Computed properties of TiMo2 (P-3m1)

TiMo2 was built from NbMo2 (P-3m1; itself made from Mo by substitution) by replacing Nb by Ti.

How was it computed?
We optimised the atoms and lattice with plane-wave PBE in GPAW, keeping the symmetry. For comparison we relaxed it with the machine-learned potential MACE-MPA-0.

Computing times, on virtual CPUs of a shared server
Method | k-points | One run
PBE (GPAW) | 9×9×12 | 54 s on 2 CPUs
r2SCAN (VASP) | 9×9×12 | not given
MACE-MPA-0 | n/a | under 1 s on 1 CPU
One run is the wall time to compute the 3-atom cell from scratch, at fixed geometry with those k-points, plus any analysis of its bands, orbitals and charges, which differs between methods.

The density of states is a broadened average over interpolated bands, and can be 20% or more from the value at the Fermi level itself. In a related crystal, the mean Fermi velocity still moved on a denser k-mesh. The Fermi velocity is from interpolated bands, which at times puts it 10 to 20% too low.

What does the calculation predict?
Formation energy (eV/atom): PBE gives −0.117, MACE-MPA-0 gives −0.144
Volume per atom (Å³): PBE gives 15.85, MACE-MPA-0 gives 15.84
Bulk modulus (GPa): MACE-MPA-0 gives 210
Density of states at E_F (states/eV per atom): PBE gives 1.08
Highest phonon at Γ (cm⁻¹): PBE gives 248, MACE-MPA-0 gives 235
Mean Fermi velocity (10⁵ m/s): PBE gives 3.7

It has no band gap in PBE, and the states at the Fermi level are mainly Mo d and Ti d.

What has been measured?
A sample of this composition has been made, with a cell that fits Im-3m (quoted by Blazina et al., 1982).

What is known of its stability?
At 0 K, PBE finds no imaginary vibration at the zone centre.

Where are the atoms?
The crystal is trigonal (P-3m1). Its primitive cell in extended XYZ format, in Å:
3
Lattice="3.8358 0 -2.2146 -3.8358 0 -2.2146 0 2.7981 0" pbc="T T T"
Ti 0 0 0
Mo 1.279 1.817 -2.215
Mo -1.279 0.981 -2.215